Relaxed structures: K2TiCl6

One point defect at a time was put into K2TiCl6: Cl vacancy; Cu interstitial. The perfect cell has 36 atoms. Its lattice was held, and the atoms relaxed.

K2TiCl6 (Fm-3m), relaxed in r2SCAN:
{"group": "Fm-3m", "cell": {"a": 9.821}, "sites": [["Cl", "24e", 0, 0, 0.2389], ["K", "8c", 0.25, 0.25, 0.25], ["Ti", "4a", 0, 0, 0]]}

A neutral Cl vacancy in K2TiCl6 (Fm-3m), 36-atom cell, spin-polarized, relaxed in r2SCAN:
{"group": "P4mm", "cell": {"a": 9.821, "c": 9.821}, "sites": [["Cl", "1a", 0, 0, 0.2367], ["Cl", "1a", 0, 0, 0.7556], ["Cl", "1b", 0.5, 0.5, 0.752], ["Cl", "2c", 0, 0.5, 0.2591], ["Cl", "2c", 0, 0.5, 0.7373], ["Cl", "4e", 0, 0.2396, 0.9958], ["Cl", "4e", 0, 0.2596, 0.4984], ["Cl", "4f", 0.2406, 0.5, 0.4948], ["Cl", "4f", 0.2693, 0.5, 0.0319], ["K", "4d", 0.2384, 0.2384, 0.2514], ["K", "4d", 0.2399, 0.2399, 0.7418], ["Ti", "1a", 0, 0, 0.9959], ["Ti", "1b", 0.5, 0.5, 0.9785], ["Ti", "2c", 0, 0.5, 0.4963]]}

A neutral Cl vacancy in K2TiCl6 (Fm-3m), 36-atom cell, spin-polarized, relaxed in PBEsol:
{"group": "P4mm", "cell": {"a": 9.732, "c": 9.732}, "sites": [["Cl", "1a", 0, 0, 0.2379], ["Cl", "1a", 0, 0, 0.7537], ["Cl", "1b", 0.5, 0.5, 0.7531], ["Cl", "2c", 0, 0.5, 0.2578], ["Cl", "2c", 0, 0.5, 0.7384], ["Cl", "4e", 0, 0.2409, 0.9953], ["Cl", "4e", 0, 0.2583, 0.4977], ["Cl", "4f", 0.2415, 0.5, 0.4957], ["Cl", "4f", 0.2705, 0.5, 0.0337], ["K", "4d", 0.2361, 0.2361, 0.7378], ["K", "4d", 0.2362, 0.2362, 0.2535], ["Ti", "1a", 0, 0, 0.9958], ["Ti", "1b", 0.5, 0.5, 0.9793], ["Ti", "2c", 0, 0.5, 0.4966]]}

A neutral Cu interstitial in K2TiCl6 (Fm-3m), 36-atom cell, spin-polarized, relaxed in r2SCAN:
{"group": "Pm-3m", "cell": {"a": 9.821}, "sites": [["Cl", "6e", 0, 0, 0.2392], ["Cl", "6f", 0.2467, 0.5, 0.5], ["Cl", "12h", 0, 0.2612, 0.5], ["Cu", "1b", 0.5, 0.5, 0.5], ["K", "8g", 0.246, 0.246, 0.246], ["Ti", "1a", 0, 0, 0], ["Ti", "3c", 0, 0.5, 0.5]]}

A neutral Cu interstitial in K2TiCl6 (Fm-3m), 36-atom cell, spin-polarized, relaxed in PBEsol:
{"group": "Pm-3m", "cell": {"a": 9.732}, "sites": [["Cl", "6e", 0, 0, 0.2406], ["Cl", "6f", 0.2475, 0.5, 0.5], ["Cl", "12h", 0, 0.2606, 0.5], ["Cu", "1b", 0.5, 0.5, 0.5], ["K", "8g", 0.2448, 0.2448, 0.2448], ["Ti", "1a", 0, 0, 0], ["Ti", "3c", 0, 0.5, 0.5]]}
